Relaxed structures: WMo3Se2Te6

In WMo3Se2Te6, every W atom was replaced by Nb or Sn. Each began in the structure of WMo3Se2Te6, and the atoms and the lattice relaxed within its symmetry.

NbMo3Se2Te6 (Imm2), relaxed in rVV10:
{"group": "Imm2", "cell": {"a": 3.572, "b": 27.977, "c": 6.159}, "sites": [["Mo", "2a", 0, 0, 0.6433], ["Mo", "4d", 0, 0.2498, 0.3407], ["Nb", "2b", 0, 0.5, 0.6756], ["Se", "4d", 0, 0.3069, 0.6729], ["Te", "4d", 0, 0.0698, 0.3275], ["Te", "4d", 0, 0.1835, 0.6756], ["Te", "4d", 0, 0.4355, 0.3239]]}
